Computed properties of Sb2TeSeS (C2/m)

Sb2TeSeS was modelled from Bi2Te2S (R-3m) by replacing 50% of the Te by Se in an ordered pattern, then replacing Bi by Sb.

The geometry is from rev-vdW-DF2 (VASP, 450 eV cutoff) under symmetry constraints. Single-point runs followed with the hybrid HSE06+D3(BJ) (VASP) and rMS-RPBEl (VASP). Values from the machine-learned potential PET-OMat-S+D3(BJ) follow a separate relaxation.

Computing times, on virtual CPUs of a shared Intel Xeon server
Method | k-points | One run
rev-vdW-DF2 (VASP) | 6×4×6 | not given
rMS-RPBEl (VASP) | 6×4×6 | not given
r2SCAN+D3(BJ) (GPAW) | 6×4×6 | 9.1 min on 8 CPUs
HSE06+D3(BJ) (VASP) | 3×2×3 | not given
PET-OMat-S+D3(BJ) | n/a | under 1 s on 1 CPU
One run is the wall time to compute the 10-atom cell from scratch, at fixed geometry with those k-points, plus any analysis of its bands, orbitals and charges, which differs between methods.

Spin-orbit coupling is left out of the properties listed below, though the crystal holds Sb and Te. The formation energy's elemental references include the S8 molecule. rMS-RPBEl is a regularised meta-GGA “made simple”, meant for molecules on metals. rMS-RPBEl typically makes a semiconductor's gap 0.8 eV too narrow.

{"space_group": "C2/m (No. 12)", "abc_angstrom": [19.524, 4.096, 7.074], "angles": [90, 98.21, 90], "sites": [["S", "4i", 0.2489, 0, 0.2485], ["Se", "4i", 0.0814, 0, 0.8519], ["Te", "4i", 0.5673, 0, 0.344], ["Sb", "4i", 0.1597, 0, 0.552], ["Sb", "4i", 0.663, 0, 0.0457]]}

Band gap (eV): HSE06+D3(BJ) gives 0.25, rMS-RPBEl gives 0.00
Formation energy (eV/atom): rev-vdW-DF2 gives −0.267, PET-OMat-S+D3(BJ) gives −0.259
Volume per atom (Å³): rev-vdW-DF2 gives 28.00, PET-OMat-S+D3(BJ) gives 27.42
Bulk modulus (GPa): PET-OMat-S+D3(BJ) gives 31

At 0 K, PET-OMat-S+D3(BJ) finds no imaginary vibration in a supercell of 80 atoms.